Relaxed structures: MoB2

The amount of In in MoB2 was varied, by putting it in place of one Mo atom in cells of 24 and 12 atoms. In each cell the atoms and the lattice relaxed.

In substituting for Mo in MoB2 (R-3m), 12.5% In, relaxed in r2SCAN:
{"group": "R3m", "cell": {"a": 6.05, "c": 21.265}, "sites": [["B", "3a", 0, 0, 0.1902], ["B", "3a", 0, 0, 0.3321], ["B", "3a", 0, 0, 0.6705], ["B", "3a", 0, 0, 0.8171], ["B", "9b", 0.1674, 0.3348, 0.9975], ["B", "9b", 0.1676, 0.3352, 0.6635], ["B", "9b", 0.1678, 0.3356, 0.5135], ["B", "9b", 0.176, 0.352, 0.1555], ["In", "3a", 0, 0, 0.0858], ["Mo", "3a", 0, 0, 0.923], ["Mo", "9b", 0.0005, 0.5002, 0.0737], ["Mo", "9b", 0.1712, 0.3424, 0.2568]]}

In substituting for Mo in MoB2 (R-3m), 12.5% In, relaxed in PBEsol:
{"group": "R3m", "cell": {"a": 6.026, "c": 21.155}, "sites": [["B", "3a", 0, 0, 0.1832], ["B", "3a", 0, 0, 0.3297], ["B", "3a", 0, 0, 0.6681], ["B", "3a", 0, 0, 0.8097], ["B", "9b", 0.0012, 0.5006, 0.3357], ["B", "9b", 0.0017, 0.5008, 0.6699], ["B", "9b", 0.0027, 0.5014, 0.8196], ["B", "9b", 0.0191, 0.5096, 0.1782], ["In", "3a", 0, 0, 0.9143], ["Mo", "3a", 0, 0, 0.0769], ["Mo", "9b", 0.0086, 0.5043, 0.0764], ["Mo", "9b", 0.167, 0.3341, 0.2597]]}

In substituting for Mo in MoB2 (R-3m), 12.5% In, relaxed in r2SCAN+SOC:
{"group": "R3m", "cell": {"a": 6.049, "c": 21.269}, "sites": [["B", "3a", 0, 0, 0.1902], ["B", "3a", 0, 0, 0.332], ["B", "3a", 0, 0, 0.6704], ["B", "3a", 0, 0, 0.8171], ["B", "9b", 0.1674, 0.3348, 0.9975], ["B", "9b", 0.1676, 0.3352, 0.6635], ["B", "9b", 0.1678, 0.3356, 0.5135], ["B", "9b", 0.1759, 0.3519, 0.1555], ["In", "3a", 0, 0, 0.0859], ["Mo", "3a", 0, 0, 0.923], ["Mo", "9b", 0.0004, 0.5002, 0.0738], ["Mo", "9b", 0.1713, 0.3425, 0.2568]]}

In substituting for Mo in MoB2 (R-3m), 12.5% In, relaxed in HSE06:
{"group": "R3m", "cell": {"a": 6.034, "c": 21.077}, "sites": [["B", "3a", 0, 0, 0.1905], ["B", "3a", 0, 0, 0.3321], ["B", "3a", 0, 0, 0.6712], ["B", "3a", 0, 0, 0.8164], ["B", "9b", 0.1674, 0.3349, 0.6633], ["B", "9b", 0.1676, 0.3351, 0.9975], ["B", "9b", 0.1678, 0.3356, 0.5139], ["B", "9b", 0.1765, 0.3529, 0.1552], ["In", "3a", 0, 0, 0.0856], ["Mo", "3a", 0, 0, 0.9233], ["Mo", "9b", 0.0008, 0.5004, 0.0734], ["Mo", "9b", 0.1715, 0.3429, 0.257]]}

In substituting for Mo in MoB2 (R-3m), 25% In, relaxed in r2SCAN:
12
Lattice="-2.9988 0 0 -1.4994 -2.5971 0 0 1.7314 15.9324" pbc="T T T"
In -2.999 0 2.288
B -2.999 -1.731 4.46
B -2.999 0 4.888
Mo -2.999 -1.731 6.565
B -2.999 0 8.145
B -1.499 -0.866 8.203
Mo -1.499 0.866 9.765
B -1.499 -0.866 11.368
B -1.499 0.866 11.973
Mo -1.499 -0.866 13.563
B -2.999 0 15.156
B -1.499 0.866 15.153

In substituting for Mo in MoB2 (R-3m), 25% In, relaxed in PBEsol:
12
Lattice="-2.9892 0 0 -1.4946 -2.5887 0 0 1.7258 15.6274" pbc="T T T"
In -2.989 0 2.154
B -2.989 -1.726 4.294
B -2.989 0 4.757
Mo -2.989 -1.726 6.407
B -1.495 -0.863 8.03
B -2.989 0 7.97
Mo -1.495 0.863 9.577
B -1.495 -0.863 11.169
B -1.495 0.863 11.785
Mo -1.495 -0.863 13.364
B -2.989 0 14.943
B -1.495 0.863 14.942

In substituting for Mo in MoB2 (R-3m), 25% In, relaxed in r2SCAN+SOC:
12
Lattice="-2.9984 0 0 -1.4992 -2.5967 0 0 1.7311 15.9409" pbc="T T T"
In -2.998 0 2.294
B -2.998 -1.731 4.463
B -2.998 0 4.89
Mo -2.998 -1.731 6.568
B -2.998 0 8.15
B -1.499 -0.866 8.208
Mo -1.499 0.866 9.771
B -1.499 -0.866 11.373
B -1.499 0.866 11.978
Mo -1.499 -0.866 13.569
B -2.998 0 15.163
B -1.499 0.866 15.159

In substituting for Mo in MoB2 (R-3m), 25% In, relaxed in HSE06:
12
Lattice="-2.9871 0 0 -1.4935 -2.5869 0 0 1.7246 15.752" pbc="T T T"
In -2.987 0 2.236
B -2.987 -1.725 4.374
B -2.987 0 4.818
Mo -2.987 -1.725 6.462
B -2.987 0 8.044
B -1.494 -0.862 8.108
Mo -1.494 0.862 9.659
B -1.494 -0.862 11.246
B -1.494 0.862 11.858
Mo -1.494 -0.862 13.433
B -2.987 0 15.014
B -1.494 0.862 15.011
